Relaxed structures: LaPb3

In LaPb3, a fraction x of the La atoms was replaced by Ca. Every composition used one cell of 8 atoms with 2 of these sites, and the atoms and the lattice relaxed.

LaPb3 (Pm-3m), relaxed in r2SCAN (VASP):
{"group": "Pm-3m", "cell": {"a": 4.948}, "sites": [["La", "1a", 0, 0, 0], ["Pb", "3c", 0, 0.5, 0.5]]}

CaLaPb6 (Fm-3m), relaxed in PBEsol (VASP):
{"group": "Fm-3m", "cell": {"a": 9.746}, "sites": [["Ca", "4a", 0, 0, 0], ["La", "4b", 0, 0, 0.5], ["Pb", "24d", 0, 0.25, 0.25]]}

CaLaPb6 (Fm-3m), relaxed in LDA (Quantum ESPRESSO):
{"group": "Fm-3m", "cell": {"a": 9.628}, "sites": [["Ca", "4a", 0, 0, 0], ["La", "4b", 0, 0, 0.5], ["Pb", "24d", 0, 0.25, 0.25]]}

CaPb3 (Pm-3m), relaxed in r2SCAN (VASP):
{"group": "Pm-3m", "cell": {"a": 4.92}, "sites": [["Ca", "1a", 0, 0, 0], ["Pb", "3c", 0, 0.5, 0.5]]}

CaPb3 (Pm-3m), relaxed in LDA (Quantum ESPRESSO):
{"group": "Pm-3m", "cell": {"a": 4.792}, "sites": [["Ca", "1a", 0, 0, 0], ["Pb", "3c", 0, 0.5, 0.5]]}
